Relaxed structures: Hf2CuAl3

In Hf2CuAl3, one Al atom in 12 was replaced by Si, Zn or Pb. All runs used one cell of 24 atoms, in which the atoms and the lattice relaxed.

Hf2CuAl3 (R-3m), relaxed in PBE (VASP):
{"group": "R-3m", "cell": {"a": 5.274, "c": 12.464}, "sites": [["Al", "9e", 0, 0.5, 0], ["Cu", "3b", 0, 0, 0.5], ["Hf", "6c", 0, 0, 0.1247]]}

Hf2CuAl3 (R-3m), relaxed in r2SCAN (VASP):
{"group": "R-3m", "cell": {"a": 5.239, "c": 12.39}, "sites": [["Al", "9e", 0, 0.5, 0], ["Cu", "3b", 0, 0, 0.5], ["Hf", "6c", 0, 0, 0.1248]]}

Si substituting for Al in Hf2CuAl3 (R-3m), 1 in 12, relaxed in PBE (VASP):
{"group": "C2/m", "cell": {"a": 10.274, "b": 10.51, "c": 7.343, "beta": 91.94}, "sites": [["Al", "2c", 0, 0, 0.5], ["Al", "4e", 0.25, 0.25, 0], ["Al", "8j", 0.1246, 0.1252, 0.2502], ["Al", "8j", 0.1254, 0.3755, 0.2507], ["Cu", "4g", 0, 0.2511, 0], ["Cu", "4i", 0.2487, 0.5, 0.5007], ["Hf", "4i", 0.1245, 0.5, 0.8735], ["Hf", "4i", 0.1258, 0, 0.875], ["Hf", "8j", 0.1243, 0.252, 0.6234], ["Si", "2d", 0, 0.5, 0.5]]}

Zn substituting for Al in Hf2CuAl3 (R-3m), 1 in 12, relaxed in PBE (VASP):
{"group": "C2/m", "cell": {"a": 10.299, "b": 10.544, "c": 7.355, "beta": 91.69}, "sites": [["Al", "2d", 0, 0.5, 0.5], ["Al", "4e", 0.25, 0.25, 0], ["Al", "8j", 0.1236, 0.1242, 0.2538], ["Al", "8j", 0.1247, 0.3746, 0.2494], ["Cu", "4g", 0, 0.2487, 0], ["Cu", "4i", 0.2484, 0.5, 0.4989], ["Hf", "4i", 0.1251, 0.5, 0.8751], ["Hf", "4i", 0.1253, 0, 0.8766], ["Hf", "8j", 0.1254, 0.2508, 0.625], ["Zn", "2c", 0, 0, 0.5]]}

Pb substituting for Al in Hf2CuAl3 (R-3m), 1 in 12, relaxed in PBE (VASP):
{"group": "C2/m", "cell": {"a": 10.413, "b": 10.603, "c": 7.446, "beta": 92.63}, "sites": [["Al", "2d", 0, 0.5, 0.5], ["Al", "4e", 0.25, 0.25, 0], ["Al", "8j", 0.1254, 0.3749, 0.2507], ["Al", "8j", 0.1314, 0.1262, 0.2392], ["Cu", "4g", 0, 0.2504, 0], ["Cu", "4i", 0.2379, 0.5, 0.5102], ["Hf", "4i", 0.1239, 0.5, 0.8772], ["Hf", "4i", 0.126, 0, 0.8808], ["Hf", "8j", 0.1259, 0.2536, 0.6251], ["Pb", "2c", 0, 0, 0.5]]}

Pb substituting for Al in Hf2CuAl3 (R-3m), 1 in 12, relaxed in r2SCAN (VASP):
{"group": "C2/m", "cell": {"a": 10.342, "b": 10.529, "c": 7.393, "beta": 92.52}, "sites": [["Al", "2d", 0, 0.5, 0.5], ["Al", "4e", 0.25, 0.25, 0], ["Al", "8j", 0.1253, 0.3749, 0.2507], ["Al", "8j", 0.1311, 0.1262, 0.2397], ["Cu", "4g", 0, 0.2502, 0], ["Cu", "4i", 0.2379, 0.5, 0.5099], ["Hf", "4i", 0.1239, 0.5, 0.877], ["Hf", "4i", 0.1259, 0, 0.8804], ["Hf", "8j", 0.1258, 0.2533, 0.6252], ["Pb", "2c", 0, 0, 0.5]]}
